Relaxed structures: La3YGa4

One point defect at a time was put into La3YGa4: Y vacancy; La vacancy (8-fold site); La vacancy (14-fold site). The perfect cell has 32 atoms. Its lattice was held, and the atoms relaxed.

La3YGa4 (P4/mmm), relaxed in r2SCAN:
{"group": "P4/mmm", "cell": {"a": 3.71, "c": 14.972}, "sites": [["Ga", "2h", 0.5, 0.5, 0.1293], ["Ga", "2h", 0.5, 0.5, 0.3918], ["La", "1a", 0, 0, 0], ["La", "2g", 0, 0, 0.2578], ["Y", "1b", 0, 0, 0.5]]}

La3YGa4 (P4/mmm), relaxed in PBEsol:
{"group": "P4/mmm", "cell": {"a": 3.656, "c": 14.742}, "sites": [["Ga", "2h", 0.5, 0.5, 0.1281], ["Ga", "2h", 0.5, 0.5, 0.3902], ["La", "1a", 0, 0, 0], ["La", "2g", 0, 0, 0.2568], ["Y", "1b", 0, 0, 0.5]]}

A neutral Y vacancy in La3YGa4 (P4/mmm), 32-atom cell, relaxed in r2SCAN:
{"group": "I4/mmm", "cell": {"a": 7.419, "c": 29.944}, "sites": [["Ga", "16m", 0.1997, 0.1997, 0.047], ["Ga", "16m", 0.2212, 0.2212, 0.3166], ["La", "4d", 0, 0.5, 0.25], ["La", "4e", 0, 0, 0.131], ["La", "4e", 0, 0, 0.2404], ["La", "4e", 0, 0, 0.3888], ["La", "8g", 0, 0.5, 0.1194], ["Y", "2b", 0, 0, 0.5], ["Y", "4c", 0, 0.5, 0]]}

A neutral Y vacancy in La3YGa4 (P4/mmm), 32-atom cell, relaxed in PBEsol:
{"group": "I4/mmm", "cell": {"a": 7.312, "c": 29.484}, "sites": [["Ga", "16m", 0.1982, 0.1982, 0.0479], ["Ga", "16m", 0.2186, 0.2186, 0.3161], ["La", "4d", 0, 0.5, 0.25], ["La", "4e", 0, 0, 0.1322], ["La", "4e", 0, 0, 0.2391], ["La", "4e", 0, 0, 0.3898], ["La", "8g", 0, 0.5, 0.1197], ["Y", "2b", 0, 0, 0.5], ["Y", "4c", 0, 0.5, 0]]}

A neutral La vacancy (8-fold site) in La3YGa4 (P4/mmm), 32-atom cell, relaxed in r2SCAN:
{"group": "I4/mmm", "cell": {"a": 7.419, "c": 29.944}, "sites": [["Ga", "16m", 0.1991, 0.1991, 0.0517], ["Ga", "16m", 0.2399, 0.2399, 0.3085], ["La", "2b", 0, 0, 0.5], ["La", "4c", 0, 0.5, 0], ["La", "4e", 0, 0, 0.1318], ["La", "4e", 0, 0, 0.3793], ["La", "8g", 0, 0.5, 0.125], ["Y", "4d", 0, 0.5, 0.25], ["Y", "4e", 0, 0, 0.2473]]}

A neutral La vacancy (8-fold site) in La3YGa4 (P4/mmm), 32-atom cell, relaxed in PBEsol:
{"group": "I4/mmm", "cell": {"a": 7.312, "c": 29.484}, "sites": [["Ga", "16m", 0.1986, 0.1986, 0.0517], ["Ga", "16m", 0.2384, 0.2384, 0.3088], ["La", "2b", 0, 0, 0.5], ["La", "4c", 0, 0.5, 0], ["La", "4e", 0, 0, 0.1318], ["La", "4e", 0, 0, 0.3803], ["La", "8g", 0, 0.5, 0.1244], ["Y", "4d", 0, 0.5, 0.25], ["Y", "4e", 0, 0, 0.2465]]}

A neutral La vacancy (14-fold site) in La3YGa4 (P4/mmm), 32-atom cell, relaxed in r2SCAN:
{"group": "I4mm", "cell": {"a": 7.419, "c": 29.944}, "sites": [["Ga", "8c", 0.2059, 0.2059, 0.0691], ["Ga", "8c", 0.2283, 0.2283, 0.4375], ["Ga", "8c", 0.238, 0.238, 0.6933], ["Ga", "8c", 0.2475, 0.2475, 0.3026], ["La", "2a", 0, 0, 0.3633], ["La", "2a", 0, 0, 0.5094], ["La", "2a", 0, 0, 0.6208], ["La", "2a", 0, 0, 0.873], ["La", "2a", 0, 0, 0.9891], ["La", "4b", 0, 0.5, 0.0045], ["La", "4b", 0, 0.5, 0.1322], ["La", "4b", 0, 0.5, 0.3736], ["Y", "2a", 0, 0, 0.2322], ["Y", "2a", 0, 0, 0.7512], ["Y", "4b", 0, 0.5, 0.251]]}

A neutral La vacancy (14-fold site) in La3YGa4 (P4/mmm), 32-atom cell, relaxed in PBEsol:
{"group": "I4mm", "cell": {"a": 7.312, "c": 29.484}, "sites": [["Ga", "8c", 0.1982, 0.1982, 0.0713], ["Ga", "8c", 0.2235, 0.2235, 0.4386], ["Ga", "8c", 0.2386, 0.2386, 0.8034], ["Ga", "8c", 0.2406, 0.2406, 0.1893], ["La", "2a", 0, 0, 0.364], ["La", "2a", 0, 0, 0.5118], ["La", "2a", 0, 0, 0.6217], ["La", "2a", 0, 0, 0.8762], ["La", "2a", 0, 0, 0.9877], ["La", "4b", 0, 0.5, 0.0042], ["La", "4b", 0, 0.5, 0.1297], ["La", "4b", 0, 0.5, 0.3736], ["Y", "2a", 0, 0, 0.2449], ["Y", "2a", 0, 0, 0.7419], ["Y", "4b", 0, 0.5, 0.249]]}
